Relaxed structures: Pb2SnGeS4

Sheets with different numbers of (001) layers were taken from layered Pb2SnGeS4, stacked as in the bulk. Indices refer to the conventional cell of the ordered crystal (Pm). Each sheet stands free in vacuum, and its atoms and in-plane lattice relaxed.

A sheet of Pb2SnGeS4 (Pm), 1 layer, relaxed in rev-vdW-DF2 (Quantum ESPRESSO):
8
Lattice="4.0333 0 0 0 4.2796 0 0 0 21.666" pbc="T T F"
Ge 2.017 2.649 6.543
S 0 1.081 6.586
S 2.017 3.003 8.945
Pb 0 0.651 9.241
Sn 2.017 1.528 12.107
S 0 3.311 12.36
S 2.017 1.229 14.724
Pb 0 3.527 15.037

A sheet of Pb2SnGeS4 (Pm), 2 layers, relaxed in rev-vdW-DF2 (Quantum ESPRESSO):
16
Lattice="4.0141 0 0 0 4.3014 0 0 0 33.0116" pbc="T T F"
Ge 2.007 2.672 6.537
S 0 1.101 6.574
S 2.007 3.031 8.936
Pb 0 0.664 9.247
Sn 2.007 1.61 12.112
S 0 3.373 12.342
S 2.007 1.281 14.737
Pb 0 3.635 15.072
Ge 2.007 2.548 17.828
S 0 1.016 17.945
S 2.007 2.94 20.25
Pb 0 0.552 20.621
Sn 2.007 1.484 23.475
S 0 3.273 23.701
S 2.007 1.192 26.085
Pb 0 3.473 26.389
